Cr11MnP6 (Imm2)

The starting structure is that of Cr2P (Imm2), with the Cr on one of its sites replaced by Mn.

Method
VASP relaxed the atoms and the lattice in PBE, with PBE PAW potentials (P, Cr_pv, Mn_pv), a 520 eV cutoff, Gaussian smearing of 0.1 eV and 6×6×6 k-points along the computed cell's own vectors. The spins are collinear and spin–orbit coupling is left out, so no moment has an orbital part. An atom's moment is the part within a sphere round it, so the atoms' moments needn't add up to the cell's. In a test, such moments on V to Ni lay typically 0.2 to 0.4 μB from measured ordered moments. In a test, a search of spin orders like the one below ended with antiparallel spins for three in four known antiferromagnets, and with parallel ones for seven in eight ferromagnets.

Computing times, on virtual CPUs of a shared server
Method | k-points | Work | Runs | Total CPU time
PBE (VASP) | 6×6×6 | 1 cell of 18 atoms, relaxed | 6 | 8.2 h
A total includes any relaxation, mostly from another method's geometry, and further runs for band edges, spin states, other properties or references, whose cells and meshes can differ.

The PBE formation energy is against the pure elements, each relaxed by the same method, and has no fitted corrections. In a test on known compounds, such values lay typically 0.05 eV per atom from measured enthalpies, and over 0.18 in one case of ten. It doesn't show whether the crystal is stable against other compounds.

Structure
The crystal is orthorhombic, Imm2 (No. 44), with a = 6.588 Å, b = 10.173 Å, c = 6.276 Å. These and the sites are of the conventional cell, and the computed one has 18 atoms.

Element | Site | Position | Spin moment in PBE (μB)
P | 8e | 0.2286, 0.1648, 0.4984 | −0.02
P | 2b | 0, 1/2, 0.4196 | 0.00
P | 2a | 0, 0, 0.0301 | 0.01
Cr | 4c | 0.2045, 0, 0.7420 | −0.46
Cr | 8e | 0.2915, 0.1248, 0.1281 | −0.52
Cr | 4d | 0, 0.2873, 0.2665 | 1.40
Cr | 4d | 0, 0.2136, 0.8495 | 0.95
Cr | 2b | 1/2, 0, 0.4507 | 1.49
Mn | 2a | 0, 0, 0.3763 | 1.36

Results
Net spin moment of the 18-atom cell: PBE gives 4.45 μB
Formation energy: PBE gives −0.411 eV/atom
Volume: PBE gives 11.68 Å³ per atom

In PBE the state given has antiparallel spins that don't cancel, and no gap or one of under 0.1 eV. Its spins started with sizes of 3 μB on Cr and 4 μB on Mn. The crystal was first relaxed from a start with parallel spins, and two other patterns of signs were then tried at that geometry. The first state is the one given. The nearest other had antiparallel spins that don't cancel, with a net moment of 2.90 μB for this cell, and lay 2 meV per atom of Cr or Mn above it. So small a difference leaves the true order open. The relaxation kept the symmetry of the atoms and their starting spins. Any distortions of under 0.02 Å were then averaged out.